Relaxed structures: Cu2SnS3

Films of Cu2SnS3 with (010) faces were cut to different thicknesses. Each has the bulk's composition, and bare surfaces. Indices refer to the conventional cell of the ordered crystal (Imm2). The in-plane lattice was held at the bulk's, and all atoms relaxed.

Cu2SnS3 (Imm2), relaxed in r2SCAN+SOC:
{"group": "Imm2", "cell": {"a": 3.876, "b": 11.489, "c": 5.382}, "sites": [["Cu", "4d", 0, 0.329, 0.0004], ["S", "2b", 0, 0.5, 0.2326], ["S", "4d", 0, 0.1761, 0.2737], ["Sn", "2a", 0, 0, 0.0298]]}

The (010) surface of Cu2SnS3 (Imm2), 5.7 Å film, relaxed in r2SCAN:
6
Lattice="5.3824 0 0 0 3.8768 0 0 0 17.0701" pbc="T T F"
S 1.168 1.938 6.45
Cu 0.235 0 7.041
S 3.944 0 8.535
Sn 2.343 1.938 8.535
Cu 0.235 0 10.029
S 1.168 1.938 10.62

The (010) surface of Cu2SnS3 (Imm2), 5.7 Å film, relaxed in PBEsol:
6
Lattice="5.3341 0 0 0 3.8504 0 0 0 17.0701" pbc="T T F"
S 1.143 1.925 6.436
Cu 0.246 0 7.054
S 3.925 0 8.535
Sn 2.308 1.925 8.535
Cu 0.246 0 10.017
S 1.143 1.925 10.634

The (010) surface of Cu2SnS3 (Imm2), 5.7 Å film, relaxed in r2SCAN+SOC:
6
Lattice="5.3822 0 0 0 3.8764 0 0 0 17.0701" pbc="T T F"
S 1.168 1.938 6.451
Cu 0.235 0 7.042
S 3.943 0 8.535
Sn 2.342 1.938 8.535
Cu 0.235 0 10.029
S 1.168 1.938 10.619

The (010) surface of Cu2SnS3 (Imm2), 11.4 Å film, relaxed in r2SCAN:
12
Lattice="5.3824 0 0 0 3.8768 0 0 0 22.7749" pbc="T T F"
S 1.214 1.938 6.437
Cu 0.297 0 7.035
S 4.034 0 8.545
Sn 2.438 1.938 8.489
Cu 5.331 0 10.489
S 1.161 1.938 10.54
S 3.852 0 12.234
Cu 2.64 1.938 12.286
S 1.343 1.938 14.23
Sn 5.13 0 14.285
Cu 2.988 1.938 15.74
S 3.905 0 16.338

The (010) surface of Cu2SnS3 (Imm2), 11.4 Å film, relaxed in PBEsol:
12
Lattice="5.3341 0 0 0 3.8504 0 0 0 22.7749" pbc="T T F"
S 1.194 1.925 6.444
Cu 0.312 0 7.065
Sn 2.409 1.925 8.513
S 4.023 0 8.567
Cu 5.278 0 10.484
S 1.129 1.925 10.574
S 3.796 0 12.201
Cu 2.61 1.925 12.291
S 1.356 1.925 14.208
Sn 5.076 0 14.262
Cu 2.979 1.925 15.71
S 3.861 0 16.331

The (010) surface of Cu2SnS3 (Imm2), 11.4 Å film, relaxed in r2SCAN+SOC:
12
Lattice="5.3822 0 0 0 3.8764 0 0 0 22.7749" pbc="T T F"
S 1.214 1.938 6.438
Cu 0.297 0 7.036
S 4.034 0 8.546
Sn 2.439 1.938 8.49
Cu 5.331 0 10.489
S 1.161 1.938 10.54
S 3.852 0 12.235
Cu 2.639 1.938 12.286
S 1.343 1.938 14.229
Sn 5.13 0 14.285
Cu 2.988 1.938 15.739
S 3.905 0 16.337

The (010) surface of Cu2SnS3 (Imm2), 17.1 Å film, relaxed in r2SCAN:
18
Lattice="5.3824 0 0 0 3.8768 0 0 0 28.4797" pbc="T T F"
S 1.23 1.938 6.416
Cu 0.312 0 7.014
S 4.05 0 8.525
Sn 2.454 1.938 8.469
Cu 5.347 0 10.466
S 1.179 1.938 10.523
S 3.874 0 12.219
Cu 2.658 1.938 12.27
Sn 5.192 0 14.24
S 1.408 1.938 14.24
Cu 2.658 1.938 16.209
S 3.874 0 16.261
Cu 5.347 0 18.014
S 1.179 1.938 17.957
S 4.05 0 19.955
Sn 2.454 1.938 20.011
Cu 0.312 0 21.465
S 1.23 1.938 22.064

The (010) surface of Cu2SnS3 (Imm2), 17.1 Å film, relaxed in PBEsol:
18
Lattice="5.3341 0 0 0 3.8504 0 0 0 28.4797" pbc="T T F"
S 1.21 1.925 6.443
Cu 0.327 0 7.065
Sn 2.425 1.925 8.512
S 4.038 0 8.568
Cu 5.294 0 10.483
S 1.149 1.925 10.577
S 3.822 0 12.208
Cu 2.633 1.925 12.291
Sn 5.144 0 14.24
S 1.429 1.925 14.24
Cu 2.633 1.925 16.189
S 3.822 0 16.272
S 1.149 1.925 17.903
Cu 5.294 0 17.997
S 4.038 0 19.912
Sn 2.425 1.925 19.968
Cu 0.327 0 21.414
S 1.21 1.925 22.036

The (010) surface of Cu2SnS3 (Imm2), 17.1 Å film, relaxed in r2SCAN+SOC:
18
Lattice="5.3822 0 0 0 3.8764 0 0 0 28.4797" pbc="T T F"
S 1.23 1.938 6.417
Cu 0.312 0 7.016
S 4.05 0 8.526
Sn 2.454 1.938 8.47
Cu 5.346 0 10.466
S 1.18 1.938 10.523
S 3.874 0 12.22
Cu 2.658 1.938 12.271
Sn 5.192 0 14.24
S 1.408 1.938 14.24
Cu 2.658 1.938 16.209
S 3.874 0 16.26
Cu 5.346 0 18.014
S 1.18 1.938 17.957
S 4.05 0 19.954
Sn 2.454 1.938 20.01
Cu 0.312 0 21.464
S 1.23 1.938 22.062

The (010) surface of Cu2SnS3 (Imm2), 22.8 Å film, relaxed in r2SCAN:
24
Lattice="5.3824 0 0 0 3.8768 0 0 0 34.1845" pbc="T T F"
S 1.236 1.938 6.393
Cu 0.319 0 6.992
Sn 2.462 1.938 8.446
S 4.058 0 8.503
Cu 5.355 0 10.445
S 1.187 1.938 10.501
S 3.882 0 12.198
Cu 2.665 1.938 12.249
Sn 5.2 0 14.22
S 1.416 1.938 14.219
S 3.885 0 16.243
Cu 2.666 1.938 16.185
S 1.194 1.938 17.941
Cu 5.357 0 17.999
S 4.107 0 19.966
Sn 2.509 1.938 19.965
Cu 5.357 0 21.935
S 1.191 1.938 21.987
S 3.879 0 23.683
Cu 2.664 1.938 23.739
Sn 5.153 0 25.738
S 1.367 1.938 25.681
Cu 3.011 1.938 27.192
S 3.928 0 27.791

The (010) surface of Cu2SnS3 (Imm2), 22.8 Å film, relaxed in PBEsol:
24
Lattice="5.3341 0 0 0 3.8504 0 0 0 34.1845" pbc="T T F"
S 1.218 1.925 6.443
Cu 0.335 0 7.066
Sn 2.433 1.925 8.512
S 4.046 0 8.568
Cu 5.303 0 10.482
S 1.157 1.925 10.577
S 3.83 0 12.207
Cu 2.641 1.925 12.291
Sn 5.151 0 14.239
S 1.437 1.925 14.24
Cu 2.641 1.925 16.187
S 3.833 0 16.274
S 1.166 1.925 17.91
Cu 5.308 0 17.997
S 4.104 0 19.944
Sn 2.484 1.925 19.945
Cu 5.308 0 21.893
S 1.163 1.925 21.977
S 3.824 0 23.607
Cu 2.636 1.925 23.702
S 1.379 1.925 25.617
Sn 5.1 0 25.672
Cu 3.002 1.925 27.119
S 3.885 0 27.741

The (010) surface of Cu2SnS3 (Imm2), 22.8 Å film, relaxed in r2SCAN+SOC:
24
Lattice="5.3822 0 0 0 3.8764 0 0 0 34.1845" pbc="T T F"
S 1.238 1.938 6.397
Cu 0.319 0 6.996
Sn 2.461 1.938 8.449
S 4.057 0 8.506
Cu 5.355 0 10.446
S 1.188 1.938 10.503
S 3.882 0 12.199
Cu 2.666 1.938 12.251
Sn 5.199 0 14.22
S 1.416 1.938 14.22
S 3.886 0 16.243
Cu 2.666 1.938 16.186
S 1.194 1.938 17.941
Cu 5.357 0 17.999
S 4.107 0 19.965
Sn 2.508 1.938 19.964
Cu 5.357 0 21.933
S 1.191 1.938 21.985
S 3.879 0 23.681
Cu 2.663 1.938 23.738
Sn 5.152 0 25.735
S 1.366 1.938 25.679
Cu 3.01 1.938 27.189
S 3.929 0 27.787
